Relaxed structures: Mn2PtGa

In Mn2PtGa, every Mn atom was replaced by Hf or Re. Each began in the structure of Mn2PtGa, and the atoms and the lattice relaxed within its symmetry.

Re2PtGa (Pmmm), held on the lattice of Mn2PtGa, relaxed in PBEsol (VASP):
{"group": "Pmmm", "cell": {"a": 2.748, "b": 3.755, "c": 5.25}, "sites": [["Ga", "1a", 0, 0, 0], ["Pt", "1c", 0, 0, 0.5], ["Re", "2t", 0.5, 0.5, 0.2409]]}
